Relaxed structures: YCoIn5

In YCoIn5, every Y atom was replaced by La or Lu. Each began in the structure of YCoIn5, and the atoms and the lattice relaxed within its symmetry.

YCoIn5 (P4/mmm), relaxed in AM05 (VASP):
{"group": "P4/mmm", "cell": {"a": 4.506, "c": 7.387}, "sites": [["Co", "1b", 0, 0, 0.5], ["In", "1c", 0.5, 0.5, 0], ["In", "4i", 0, 0.5, 0.3068], ["Y", "1a", 0, 0, 0]]}

YCoIn5 (P4/mmm), relaxed in MS1 (VASP):
{"group": "P4/mmm", "cell": {"a": 4.534, "c": 7.443}, "sites": [["Co", "1b", 0, 0, 0.5], ["In", "1c", 0.5, 0.5, 0], ["In", "4i", 0, 0.5, 0.3076], ["Y", "1a", 0, 0, 0]]}

YCoIn5 (P4/mmm), relaxed in r2SCAN+rVV10 (our DFT code):
{"group": "P4/mmm", "cell": {"a": 4.521, "c": 7.419}, "sites": [["Co", "1b", 0, 0, 0.5], ["In", "1c", 0.5, 0.5, 0], ["In", "4i", 0, 0.5, 0.3075], ["Y", "1a", 0, 0, 0]]}

YCoIn5 (P4/mmm), relaxed in HSE06 (our DFT code):
{"group": "P4/mmm", "cell": {"a": 4.531, "c": 7.468}, "sites": [["Co", "1b", 0, 0, 0.5], ["In", "1c", 0.5, 0.5, 0], ["In", "4i", 0, 0.5, 0.3082], ["Y", "1a", 0, 0, 0]]}

YCoIn5 (P4/mmm), relaxed in vdW-DF-C09 (SIESTA):
{"group": "P4/mmm", "cell": {"a": 4.524, "c": 7.415}, "sites": [["Co", "1b", 0, 0, 0.5], ["In", "1c", 0.5, 0.5, 0], ["In", "4i", 0, 0.5, 0.3055], ["Y", "1a", 0, 0, 0]]}

LaCoIn5 (P4/mmm), relaxed in AM05 (VASP):
{"group": "P4/mmm", "cell": {"a": 4.59, "c": 7.555}, "sites": [["Co", "1b", 0, 0, 0.5], ["In", "1c", 0.5, 0.5, 0], ["In", "4i", 0, 0.5, 0.3118], ["La", "1a", 0, 0, 0]]}

LaCoIn5 (P4/mmm), relaxed in MS1 (VASP):
{"group": "P4/mmm", "cell": {"a": 4.621, "c": 7.597}, "sites": [["Co", "1b", 0, 0, 0.5], ["In", "1c", 0.5, 0.5, 0], ["In", "4i", 0, 0.5, 0.3125], ["La", "1a", 0, 0, 0]]}

LaCoIn5 (P4/mmm), relaxed in vdW-DF-C09 (SIESTA):
{"group": "P4/mmm", "cell": {"a": 4.605, "c": 7.59}, "sites": [["Co", "1b", 0, 0, 0.5], ["In", "1c", 0.5, 0.5, 0], ["In", "4i", 0, 0.5, 0.3107], ["La", "1a", 0, 0, 0]]}

LuCoIn5 (P4/mmm), relaxed in PBEsol (our DFT code):
{"group": "P4/mmm", "cell": {"a": 4.482, "c": 7.322}, "sites": [["Co", "1b", 0, 0, 0.5], ["In", "1c", 0.5, 0.5, 0], ["In", "4i", 0, 0.5, 0.3043], ["Lu", "1a", 0, 0, 0]]}

LuCoIn5 (P4/mmm), relaxed in AM05 (VASP):
{"group": "P4/mmm", "cell": {"a": 4.485, "c": 7.321}, "sites": [["Co", "1b", 0, 0, 0.5], ["In", "1c", 0.5, 0.5, 0], ["In", "4i", 0, 0.5, 0.3045], ["Lu", "1a", 0, 0, 0]]}

LuCoIn5 (P4/mmm), relaxed in MS1 (VASP):
{"group": "P4/mmm", "cell": {"a": 4.496, "c": 7.363}, "sites": [["Co", "1b", 0, 0, 0.5], ["In", "1c", 0.5, 0.5, 0], ["In", "4i", 0, 0.5, 0.3048], ["Lu", "1a", 0, 0, 0]]}

LuCoIn5 (P4/mmm), relaxed in r2SCAN+rVV10 (our DFT code):
{"group": "P4/mmm", "cell": {"a": 4.493, "c": 7.336}, "sites": [["Co", "1b", 0, 0, 0.5], ["In", "1c", 0.5, 0.5, 0], ["In", "4i", 0, 0.5, 0.3047], ["Lu", "1a", 0, 0, 0]]}

LuCoIn5 (P4/mmm), relaxed in HSE06 (our DFT code):
{"group": "P4/mmm", "cell": {"a": 4.516, "c": 7.399}, "sites": [["Co", "1b", 0, 0, 0.5], ["In", "1c", 0.5, 0.5, 0], ["In", "4i", 0, 0.5, 0.306], ["Lu", "1a", 0, 0, 0]]}

LuCoIn5 (P4/mmm), relaxed in vdW-DF-C09 (SIESTA):
{"group": "P4/mmm", "cell": {"a": 4.5, "c": 7.349}, "sites": [["Co", "1b", 0, 0, 0.5], ["In", "1c", 0.5, 0.5, 0], ["In", "4i", 0, 0.5, 0.3032], ["Lu", "1a", 0, 0, 0]]}
